Relaxed structures: TaW2Si6

Films of TaW2Si6 with (100) faces were cut to different thicknesses. Each has the bulk's composition, and bare surfaces. Indices refer to the conventional cell of the ordered crystal (C2/m). On the tetragonal axes of the simpler crystal in which Ta and W aren't told apart, (100) is of the type {001}. The in-plane lattice was held at the bulk's, and all atoms relaxed.

The (100) surface of TaW2Si6 (C2/m), 4.0 Å film, relaxed in r2SCAN:
9
Lattice="9.7075 0 0 0 3.2211 0 0 0 15.6333" pbc="T T F"
Si 3.236 0 6.405
Si 7.011 0 6.601
Si 9.276 0 6.825
W 5.07 1.611 7.128
Ta 1.612 1.611 7.817
W 7.861 1.611 8.505
Si 3.655 0 8.808
Si 5.92 0 9.032
Si 9.695 0 9.229

The (100) surface of TaW2Si6 (C2/m), 4.0 Å film, relaxed in PBEsol:
9
Lattice="9.6813 0 0 0 3.2129 0 0 0 15.6333" pbc="T T F"
Si 3.225 0 6.42
Si 6.985 0 6.586
Si 9.271 0 6.799
W 5.059 1.606 7.149
Ta 1.607 1.606 7.817
W 7.837 1.606 8.484
Si 3.625 0 8.835
Si 5.911 0 9.048
Si 9.671 0 9.213

The (100) surface of TaW2Si6 (C2/m), 7.9 Å film, relaxed in r2SCAN:
18
Lattice="9.7075 0 0 0 3.2211 0 0 0 19.5938" pbc="T T F"
Si 3.405 0 6.648
Si 6.438 0 6.608
Si 9.543 0 6.617
Ta 1.621 1.611 7.732
W 4.868 1.611 7.936
W 8.035 1.611 7.867
Si 9.668 0 9.117
Si 3.253 0 9.188
Si 6.468 0 9.185
Si 1.582 1.611 10.405
Si 8.075 1.611 10.409
Si 4.875 1.611 10.477
W 6.507 0 11.726
W 9.674 0 11.658
Ta 3.214 0 11.861
Si 1.43 1.611 12.945
Si 5 1.611 12.977
Si 8.105 1.611 12.986

The (100) surface of TaW2Si6 (C2/m), 7.9 Å film, relaxed in PBEsol:
18
Lattice="9.6813 0 0 0 3.2129 0 0 0 19.5938" pbc="T T F"
Si 3.394 0 6.635
Si 6.421 0 6.592
Si 9.518 0 6.607
Ta 1.616 1.606 7.733
W 4.855 1.606 7.931
W 8.014 1.606 7.865
Si 9.643 0 9.115
Si 3.241 0 9.184
Si 6.45 0 9.181
Si 1.581 1.606 10.41
Si 8.054 1.606 10.412
Si 4.86 1.606 10.478
W 6.49 0 11.729
W 9.648 0 11.663
Ta 3.206 0 11.861
Si 1.429 1.606 12.959
Si 4.985 1.606 12.987
Si 8.082 1.606 13.002

The (100) surface of TaW2Si6 (C2/m), 11.9 Å film, relaxed in r2SCAN:
27
Lattice="9.7075 0 0 0 3.2211 0 0 0 23.5544" pbc="T T F"
Si 3.39 0 6.634
Si 6.468 0 6.619
Si 9.518 0 6.621
Ta 1.599 1.611 7.71
W 4.883 1.611 7.899
W 8.048 1.611 7.909
Si 3.253 0 9.136
Si 9.667 0 9.136
Si 6.463 0 9.188
Si 1.58 1.611 10.424
Si 4.87 1.611 10.477
Si 8.075 1.611 10.476
Ta 3.224 0 11.777
W 6.467 0 11.8
W 9.687 0 11.754
Si 1.577 1.611 13.077
Si 4.867 1.611 13.13
Si 8.08 1.611 13.078
Si 3.194 0 14.419
Si 6.488 0 14.419
Si 9.691 0 14.367
W 8.106 1.611 15.645
W 1.564 1.611 15.655
Ta 4.848 1.611 15.845
Si 3.057 0 16.92
Si 6.636 0 16.933
Si 9.687 0 16.935

The (100) surface of TaW2Si6 (C2/m), 11.9 Å film, relaxed in PBEsol:
27
Lattice="9.6813 0 0 0 3.2129 0 0 0 23.5544" pbc="T T F"
Si 3.384 0 6.62
Si 6.449 0 6.604
Si 9.492 0 6.608
Ta 1.596 1.606 7.702
W 4.868 1.606 7.894
W 8.027 1.606 7.902
Si 3.242 0 9.131
Si 9.643 0 9.131
Si 6.445 0 9.185
Si 1.577 1.606 10.422
Si 4.855 1.606 10.475
Si 8.054 1.606 10.473
Ta 3.215 0 11.777
W 6.449 0 11.802
W 9.662 0 11.753
Si 1.574 1.606 13.079
Si 4.853 1.606 13.133
Si 8.057 1.606 13.081
Si 3.188 0 14.424
Si 6.468 0 14.424
Si 9.665 0 14.37
W 1.562 1.606 15.66
W 8.084 1.606 15.653
Ta 4.834 1.606 15.853
Si 3.046 0 16.934
Si 6.619 0 16.946
Si 9.662 0 16.951

The (100) surface of TaW2Si6 (C2/m), 15.8 Å film, relaxed in r2SCAN:
36
Lattice="9.7075 0 0 0 3.2211 0 0 0 27.5149" pbc="T T F"
Si 3.388 0 6.64
Si 6.464 0 6.619
Si 9.516 0 6.623
Ta 1.594 1.611 7.714
W 4.885 1.611 7.899
W 8.048 1.611 7.915
Si 3.25 0 9.141
Si 9.666 0 9.145
Si 6.464 0 9.193
Si 1.572 1.611 10.428
Si 4.87 1.611 10.48
Si 8.08 1.611 10.48
Ta 3.207 0 11.766
W 6.486 0 11.794
W 9.68 0 11.772
Si 1.572 1.611 13.081
Si 4.873 1.611 13.087
Si 8.081 1.611 13.091
Si 3.185 0 14.427
Si 6.487 0 14.434
Si 9.686 0 14.424
W 1.573 1.611 15.721
Ta 4.852 1.611 15.748
W 8.086 1.611 15.743
Si 3.189 0 17.035
Si 9.687 0 17.035
Si 6.486 0 17.087
Si 1.594 1.611 18.322
Si 4.809 1.611 18.374
Si 8.1 1.611 18.37
W 0.011 0 19.6
W 3.174 0 19.616
Ta 6.465 0 19.801
Si 1.595 1.611 20.896
Si 4.67 1.611 20.875
Si 8.251 1.611 20.892

The (100) surface of TaW2Si6 (C2/m), 15.8 Å film, relaxed in PBEsol:
36
Lattice="9.6813 0 0 0 3.2129 0 0 0 27.5149" pbc="T T F"
Si 3.378 0 6.624
Si 6.447 0 6.603
Si 9.489 0 6.608
Ta 1.589 1.606 7.706
W 4.869 1.606 7.891
W 8.027 1.606 7.908
Si 3.238 0 9.134
Si 9.642 0 9.138
Si 6.446 0 9.187
Si 1.57 1.606 10.425
Si 4.856 1.606 10.476
Si 8.057 1.606 10.476
Ta 3.198 0 11.764
W 6.468 0 11.792
W 9.655 0 11.769
Si 1.569 1.606 13.083
Si 4.858 1.606 13.089
Si 8.058 1.606 13.092
Si 3.179 0 14.426
Si 6.468 0 14.432
Si 9.66 0 14.423
W 1.57 1.606 15.723
W 8.063 1.606 15.746
Ta 4.839 1.606 15.751
Si 3.181 0 17.039
Si 9.661 0 17.039
Si 6.467 0 17.09
Si 1.591 1.606 18.328
Si 4.799 1.606 18.381
Si 8.076 1.606 18.377
W 0.01 0 19.607
W 3.168 0 19.623
Ta 6.448 0 19.809
Si 1.59 1.606 20.912
Si 4.659 1.606 20.891
Si 8.229 1.606 20.907
